As4Se4I3Br (Cm)

This crystal was derived from AsSeCl (P21/m) by replacing Cl by Br, then replacing 75% of the Br by I in an ordered pattern.

Method
Our DFT code relaxed the cell in r2SCAN+D3(BJ), with our DFT code's soft PAW datasets, plane waves to 500 eV, Gaussian smearing of 0.02 eV. A copy was also relaxed with the hybrid HSE06+D3(BJ) (our DFT code) and rVV10 (our DFT code).

Computing times, on virtual CPUs of a shared Intel Xeon server
Method | k-points | One run
r2SCAN+D3(BJ) (our DFT code) | 4×4×4 | 3.4 min on 1 CPU
rVV10 (our DFT code) | 4×4×4 | 2.7 min on 1 CPU
HSE06+D3(BJ) (our DFT code) | 2×2×2 | 2.2 min on 1 CPU
One run is the wall time to compute the 12-atom cell from scratch, at fixed geometry with those k-points, plus any analysis of its bands, orbitals and charges, which differs between methods. Semilocal runs correct the energies, forces and stresses of HSE06+D3(BJ) (our DFT code) for a coarse k-mesh, and a single run's time leaves them out.

Spin-orbit coupling is left out of the properties listed below, though the crystal holds I. The formation energy's elemental references include the Br2 molecule and the I2 molecule. HSE06+D3(BJ) (our DFT code): In tests on layered crystals, this functional made a layer's own lattice about 1% too small, and put the layers about 3% too close. The HSE06+D3(BJ) k-mesh is coarse, which can put its gap about 0.05 eV off.

Properties
Method | Band gap (eV) | Formation energy (eV/atom) | Volume per atom (Å³) | Bulk modulus (GPa)
r2SCAN+D3(BJ) | 1.31 | −0.315 | 29.61 | n/a
HSE06+D3(BJ) | 1.58 | −0.328 | 27.59 | 24
rVV10 | 0.95 | −0.365 | 30.21 | 22

In r2SCAN+D3(BJ) the gap is indirect; the valence edge is mainly Se p and I p; the conduction edge is mainly As p. MN12-L in the program VASP has no result, as it failed a test of convergence.

Stability
At 0 K, r2SCAN+D3(BJ) finds no imaginary vibration at the zone centre.

Structure
data_As4Se4I3Br
_symmetry_space_group_name_H-M 'Cm'
_symmetry_Int_Tables_number 8
_cell_length_a 13.443
_cell_length_b 7.753
_cell_length_c 9.38
_cell_angle_alpha 90
_cell_angle_beta 133.38
_cell_angle_gamma 90
loop_
_atom_site_label
_atom_site_fract_x
_atom_site_fract_y
_atom_site_fract_z
I1 0.2102 0.2484 0.3909
I2 0.0363 0 0.6051
Br1 0.5554 0 0.6177
As1 0.263 0.2519 0.7809
As2 0.9846 0 0.2188
As3 0.4834 0 0.2172
Se1 0.3066 0.2505 0.0841
Se2 0.4397 0 0.9149
Se3 0.9409 0 0.9146